Cubic Y4NiPt3Sb4 from first principles

This crystal was built from YNiSb (F-43m) by replacing 75% of the Ni by Pt in an ordered pattern.

PBE: plane-wave DFT, gave the structure
SevenNet-l3i5: machine-learned potential, relaxed for itself
r2SCAN+rVV10: meta-GGA DFT, relaxed for itself

Computing times, on virtual CPUs of a shared Intel Xeon (Granite Rapids) server
Method | k-points | One run
PBE | 4×4×4 | 60 s on 1 CPU
r2SCAN+rVV10 | 4×4×4 | 57 s on 1 CPU
SevenNet-l3i5 | n/a | under 1 s on 1 CPU
One run is the wall time to compute the 12-atom cell from scratch, at fixed geometry with those k-points, plus any analysis of its bands, orbitals and charges, which differs between methods.

The properties listed below are for a state with no moment on Ni. Spin-orbit coupling is left out of the properties listed below, though the crystal holds Pt.

data_Y4NiPt3Sb4
_symmetry_space_group_name_H-M 'P-43m'
_symmetry_Int_Tables_number 215
_cell_length_a 6.561
_cell_length_b 6.561
_cell_length_c 6.561
_cell_angle_alpha 90
_cell_angle_beta 90
_cell_angle_gamma 90
loop_
_atom_site_label
_atom_site_fract_x
_atom_site_fract_y
_atom_site_fract_z
Pt1 0 0.5 0.5
Ni1 0 0 0
Y1 0.2464 0.2464 0.7536
Sb1 0.2455 0.2455 0.2455

At 0 K, PBE finds no imaginary vibration at the zone centre. Its PBE energy of mixing from YNiSb and YPtSb in the F-43m structure is +8 meV/atom.

Property | Method and value
Band gap (eV) | PBE gives 0.28, r2SCAN+rVV10 gives 0.36
Formation energy (eV/atom) | PBE gives −1.129, SevenNet-l3i5 gives −1.151, r2SCAN+rVV10 gives −1.257
Volume per atom (Å³) | PBE gives 23.54, SevenNet-l3i5 gives 23.57, r2SCAN+rVV10 gives 22.91
Bulk modulus (GPa) | PBE gives 96, SevenNet-l3i5 gives 96, r2SCAN+rVV10 gives 108
Harmonic-mean electron mass (m_e) | r2SCAN+rVV10 gives 0.775
Harmonic-mean hole mass (m_e) | r2SCAN+rVV10 gives 0.15
Shear modulus (GPa) | PBE gives 49, SevenNet-l3i5 gives 37, r2SCAN+rVV10 gives 56

The PBE gap is so narrow that the bands may be crossed or inverted.